Orthorhombic LiNiSi2 from first principles

The starting structure is that of LaNiSi2 (Cmcm), with La replaced by Li.

Method
PBE: plane-wave DFT (GPAW), gave the structure
MACE-MPA-0: machine-learned potential, relaxed for itself

Computing times, on virtual CPUs of a shared server
Method | k-points | One run
PBE (GPAW) | 10×11×11 | 20 min on 8 CPUs
SCAN (VASP) | 10×11×11 | not given
MACE-MPA-0 | n/a | under 1 s on 1 CPU
One run is the wall time to compute the 8-atom cell from scratch, at fixed geometry with those k-points, plus any analysis of its bands, orbitals and charges, which differs between methods.

A machine-learned potential finds that this structure, once disturbed, distorts and gains at least 31 meV per atom. The density of states is a broadened average over interpolated bands, and can be 20% or more from the value at the Fermi level itself. The properties listed below are for a state with no moment on Ni.

Structure
data_LiNiSi2
_symmetry_space_group_name_H-M 'Cmcm'
_symmetry_Int_Tables_number 63
_cell_length_a 3.361
_cell_length_b 17.787
_cell_length_c 3.819
_cell_angle_alpha 90
_cell_angle_beta 90
_cell_angle_gamma 90
loop_
_atom_site_label
_atom_site_fract_x
_atom_site_fract_y
_atom_site_fract_z
Li1 0 0.1072 0.25
Si1 0 0.4607 0.25
Si2 0 0.742 0.25
Ni1 0 0.3318 0.25

Properties
Property | PBE | MACE-MPA-0
Formation energy (eV/atom) | −0.273 | −0.281
Volume per atom (Å³) | 14.27 | 14.61
Bulk modulus (GPa) | n/a | 68
Density of states at E_F (states/eV per atom) | 0.40 | n/a

It has no band gap in PBE, and the states at the Fermi level are mainly Ni d and Si p.

Stability
At 0 K, MACE-MPA-0 finds it unstable, with imaginary vibration in a supercell of 32 atoms (down to 122i cm⁻¹).